Computed properties of Mo4Se2TeS5 (Cm)

Mo4Se2TeS5 was modelled from Zr2SeTe3 (Pm; itself made from ZrTe2 by substitution) by replacing 83.3% of the Te by S in an ordered pattern, then replacing Zr by Mo.

The DFT code relaxed the cell in r2SCAN+rVV10, with the DFT code's soft PAW datasets, plane waves to 500 eV, Gaussian smearing of 0.1 eV. A copy was also relaxed with rVV10.

Computing times, on virtual CPUs of a shared AMD EPYC server
Method | k-points | One run
r2SCAN+rVV10 | 5×5×5 | 2.8 min on 1 CPU
rVV10 | 5×5×5 | 94 s on 1 CPU
r2SCAN+SOC | 5×5×5 | 1.9 min on 4 CPUs
One run is the wall time to compute the 12-atom cell from scratch, at fixed geometry with those k-points, plus any analysis of its bands, orbitals and charges, which differs between methods.

The formation energy's elemental references include the S8 molecule.

Formation energy (eV/atom): r2SCAN+rVV10 gives −0.743, rVV10 gives −0.643
Volume per atom (Å³): r2SCAN+rVV10 gives 20.53, rVV10 gives 20.92
Bulk modulus (GPa): r2SCAN+rVV10 gives 43, rVV10 gives 44
Shear modulus (GPa): r2SCAN+rVV10 gives 28, rVV10 gives 26
Highest TO phonon at Γ (cm⁻¹): rVV10 gives 411

It has no band gap in r2SCAN+rVV10. The tight-binding model GFN1-xTB has no result, as it relaxes the crystal to another structure.

At 0 K, rVV10 finds no imaginary vibration at the zone centre.

The crystal is monoclinic (Cm). Its primitive cell in POSCAR format:
Mo4Se2TeS5
1.0
-0.0989 3.2292 6.5441
-0.0989 -3.2292 6.5441
5.8321 -3.2292 -0.1315
Se Mo S Te
2 4 5 1
Direct
0.5201 0.193 0.3271
0.0153 0.6947 0.3206
0.0354 0.9751 0.0602
0.5281 0.4766 0.0515
0.4614 0.5248 0.4427
0.9675 0.0187 0.4427
0.0608 0.7464 0.8195
0.5658 0.2414 0.8195
0.4671 0.7879 0.1751
0.963 0.292 0.1751
0.4413 0.7605 0.6808
0.9744 0.289 0.6854